Computed properties of MoGaO3 (P21/m)

This crystal was modelled from MoAlO3 (P21/m) by replacing Al by Ga.

Method
r2SCAN: meta-GGA DFT (our DFT code), gave the structure
HSE06: hybrid DFT (our DFT code), relaxed for itself
PBEsol: plane-wave DFT (our DFT code), relaxed for itself

Computing times, on virtual CPUs of a shared AMD EPYC server
Method | k-points | One run
r2SCAN (our DFT code) | 6×9×4 | 1.9 min on 1 CPU
PBEsol (our DFT code) | 6×9×4 | 78 s on 1 CPU
rSCAN (VASP) | 6×9×4 | not given
rMGGAC (VASP) | 6×9×4 | not given
HISS (our DFT code) | 6×9×4 | 2.1 min on 8 CPUs
HSE06 (our DFT code) | 6×9×4 | 81 s on 8 CPUs
PBEsol+DMFT (w2dynamics) | 10×8×6 | not given
One run is the wall time to compute the 10-atom cell from scratch, at fixed geometry with those k-points, plus any analysis of its bands, orbitals and charges, which differs between methods. DMFT's k-points and times are for primitive cells, which can have fewer atoms, and one run covers its bands and all the iterations of its loop.

Bulk MoGaO3 was computed with parallel spins. At its relaxed geometry under PBEsol, the lower of two antiparallel starts ends about 100 meV per magnetic atom lower, so the moment, gap and stability given are not the ground state's. A review of the runs doubts the band gap and spin moment per atom from PBEsol+SOC (VASP), as the run may have ended in a false, metastable or unconverged electronic or spin state.

Structure
The crystal is monoclinic (P21/m). Its primitive cell in POSCAR format:
MoGaO3
1.0
5.2802 0 0.0308
0 3.3173 0
-1.9348 0 7.2882
O Ga Mo
6 2 2
Direct
0.2963 0.75 0.3945
0.7037 0.25 0.6055
0.7054 0.75 0.2466
0.2946 0.25 0.7534
0.8523 0.75 0.8917
0.1477 0.25 0.1083
0.0044 0.75 0.1721
0.9956 0.25 0.8279
0.4898 0.75 0.6793
0.5102 0.25 0.3207

Properties
Band gap (eV): r2SCAN gives 0.73, HSE06 gives 1.79, PBEsol gives 0.00
Formation energy (eV/atom): r2SCAN gives −1.758, HSE06 gives −1.683, PBEsol gives −1.489
Spin moment per atom (μB): r2SCAN gives 0.60, HSE06 gives 0.60, PBEsol gives 0.60
Volume per atom (Å³): r2SCAN gives 12.79, HSE06 gives 12.73, PBEsol gives 12.70

In r2SCAN the valence edge is mainly Mo d and O p; the conduction edge is mainly Mo s and O s. Local-orbital PBEsol in the program SIESTA disagrees on the spin moment per atom, giving 0.00 μB. PBEsol+SOC in the program VASP disagrees on the spin moment per atom, giving 0.00 μB. Dynamical mean-field theory (PBEsol+DMFT in w2dynamics; U = 3.7 eV and J = 0.53 eV on Mo d; a static U of 8 eV on O p) describes the paramagnet at 600 K. Such results depend on U and J, and a gap is typically 0.6 eV off. The paramagnet is an insulator, whose states are 83% Mo d just below the gap and 80% just above. It has a gap of about 1.6 eV and unscreened d moments of up to 2.8 μB.

Stability
At 0 K, r2SCAN finds no imaginary vibration at the zone centre.